C12H16NiO2Te8 (P-1)

This crystal was derived from C12H16NiO2S8 (P-1) by replacing S by Te.

How was it computed?
Structure relaxed by rVV10 in our DFT code. Relaxed separately: the hybrid HSE06+D3(BJ) (our DFT code).

Computing times, on virtual CPUs of a shared AMD EPYC server
Method | k-points | One run
rVV10 (our DFT code) | 4×4×4 | 77 s on 2 CPUs
r2SCAN+D3(BJ) (VASP) | 4×4×4 | not given
HISS (our DFT code) | 4×4×4 | 3 min on 12 CPUs
HSE06+D3(BJ) (our DFT code) | 4×4×4 | 7.2 min on 12 CPUs
One run is the wall time to compute the 39-atom cell from scratch, at fixed geometry with those k-points, plus any analysis of its bands, orbitals and charges, which differs between methods.

An atom moved by 0.8 Å as the cell relaxed, so its bonds may not be those that it was built with. The cell's proportions changed by 38% as it relaxed. The properties listed below are for a state with no moment on Ni. The formation energy's elemental references include diamond-cubic C. HSE06+D3(BJ) (our DFT code): In tests on layered crystals, this functional made a layer's own lattice about 1% too small, and put the layers about 3% too close. HSE06+D3(BJ) tends to make a metal's bands too wide and its moments too large, so a GGA is often nearer to measurement. The density of states is a broadened average over interpolated bands, and can be 20% or more from the value at the Fermi level itself.

What does the calculation predict?
Method | Formation energy (eV/atom) | Volume per atom (Å³) | Density of states within 0.4 eV of E_F (states/eV per atom)
rVV10 | 0.045 | 14.60 | 0.17
HSE06+D3(BJ) | 0.088 | 13.89 | 0.10

It has no band gap in rVV10, and the states at the Fermi level are mainly Te p. It has none in HISS or HSE06+D3(BJ) either.

What is known of its stability?
In rVV10 it is unstable against its elements.

Where are the atoms?
data_C12H16NiO2Te8
_symmetry_space_group_name_H-M 'P-1'
_symmetry_Int_Tables_number 2
_cell_length_a 7.571
_cell_length_b 8.247
_cell_length_c 10.182
_cell_angle_alpha 106.11
_cell_angle_beta 107.13
_cell_angle_gamma 96.81
loop_
_atom_site_label
_atom_site_fract_x
_atom_site_fract_y
_atom_site_fract_z
H1 0.5654 0.2449 0.4406
H2 0.7187 0.2379 0.3363
H3 0.0858 0.2111 0.2289
H4 0.2753 0.1044 0.2185
H5 0.436 0.0638 0.6702
H6 0.1841 0.0194 0.614
H7 0.0891 0.1459 0.4559
H8 0.3137 0.2655 0.4816
C1 0.696 0.2083 0.4297
C2 0.1621 0.7124 0.1265
C3 0.2099 0.6227 0.2195
C4 0.1554 0.1105 0.2579
C5 0.6952 0.0204 0.4163
C6 0.2121 0.1392 0.4189
O1 0.7061 0.0002 0.5533
Te1 0.0734 0.6081 0.3767
Te2 0.051 0.1347 0.8762
Te3 0.7034 0.2851 0.03
Te4 0.4235 0.4782 0.2154
Ni1 0.5 0.5 0